Relaxed structures: Sb4S5Se

In Sb4S5Se, one Sb atom in 12 (site 2 of 4) was replaced by Ti, Sn or Pb. All runs used one cell of 30 atoms, in which the atoms and the lattice relaxed.

Ti substituting for Sb (site 2 of 4) in Sb4S5Se (P1), 1 in 12, spin-polarized, relaxed in PBE+D3(BJ) (VASP):
30
Lattice="0.8024 3.8925 -6.7247 -9.1101 -1.9514 0.0442 -0.7892 7.7527 6.7075" pbc="T T T"
S 0.696 3.878 -6.513
Sb -6.675 3.873 -5.339
Ti -1.022 3.892 -4.717
S -5.38 1.95 -4.048
S 0.325 2.126 -3.506
S 0.311 5.651 -3.489
Se -2.861 3.869 -2.812
Se -3.061 7.775 -2.641
Sb -7.034 1.95 -1.985
Sb -7.048 5.815 -2.007
Sb -1.662 1.934 -1.315
Sb -1.632 5.801 -1.35
Sb -1.63 9.73 -1.292
S -5.826 7.771 -0.781
S -5.8 -0.025 -0.689
S -5.783 3.874 -0.727
S -9.054 1.944 0.06
S -9.076 5.819 0.064
S -3.266 5.818 0.717
S -3.123 1.751 0.826
S -3.121 9.893 0.834
Sb -7.542 3.85 1.36
Sb -7.543 7.773 1.401
Sb -1.998 3.828 2.004
Sb -1.986 7.799 1.992
S -6.2 1.902 2.663
S -6.242 5.832 2.746
S -0.391 5.807 3.312
Se -3.873 7.768 4.086
Sb -7.855 5.794 4.712

Sn substituting for Sb (site 2 of 4) in Sb4S5Se (P1), 1 in 12, relaxed in PBE+D3(BJ) (VASP):
30
Lattice="0.8074 3.9047 -6.7024 -9.1538 -1.9594 0.0447 -0.7963 7.7989 6.6977" pbc="T T T"
S -8.324 1.945 -6.637
Sn -1.167 3.902 -4.687
S -5.402 1.94 -4.047
S -8.715 3.891 -3.314
Se -3.086 3.904 -2.626
Se -3.095 7.809 -2.631
Sb -7.086 1.945 -1.978
Sb -7.087 5.841 -1.981
Sb -1.652 1.962 -1.302
Sb -1.645 5.848 -1.314
Sb -1.637 9.748 -1.307
S -5.814 -0.005 -0.686
S -5.796 3.882 -0.702
S -5.802 7.792 -0.679
S -9.12 1.948 0.058
S -9.114 5.833 0.057
S -3.29 1.977 0.722
S -3.3 5.849 0.723
S -3.282 9.729 0.713
Sb -7.517 -0.013 1.375
Sb -7.519 3.897 1.375
Sb -7.506 7.795 1.368
Sb -2.004 3.896 1.995
Sb -1.993 7.809 2.002
S -6.22 1.933 2.668
S -6.212 5.85 2.651
S -9.503 3.897 3.386
S -9.516 7.791 3.382
Se -3.892 7.798 4.079
Sb -7.902 5.846 4.72

Pb substituting for Sb (site 2 of 4) in Sb4S5Se (P1), 1 in 12, relaxed in PBE+D3(BJ) (VASP):
30
Lattice="0.8027 3.8928 -6.75 -9.1347 -1.9677 0.0327 -0.7797 7.8049 6.7641" pbc="T T T"
Sb -6.658 3.853 -5.377
Pb -1.267 3.873 -4.754
S -5.375 1.952 -4.087
S -8.686 3.852 -3.302
Se -3.05 7.795 -2.692
Se -3.145 3.948 -2.509
Sb -7.097 1.922 -1.993
Sb -7.088 5.834 -1.983
Sb -1.677 2.003 -1.309
Sb -1.581 5.837 -1.336
Sb -1.647 9.726 -1.324
S -5.831 3.915 -0.656
S -5.785 7.702 -0.695
S -5.785 -0.01 -0.625
S -9.103 1.926 0.004
S -9.078 5.855 0.073
S -3.342 9.528 0.616
S -3.324 2.164 0.68
S -3.236 5.858 0.776
Sb -7.462 3.9 1.405
Sb -7.459 7.765 1.382
Sb -1.973 3.911 2.001
Sb -2.006 7.801 2.009
S -6.157 5.794 2.624
S -6.178 1.93 2.685
S -9.466 3.928 3.457
S -9.413 7.766 3.463
Se -3.904 7.814 4.122
Sb -7.885 5.822 4.777
S -9.8 5.832 6.759
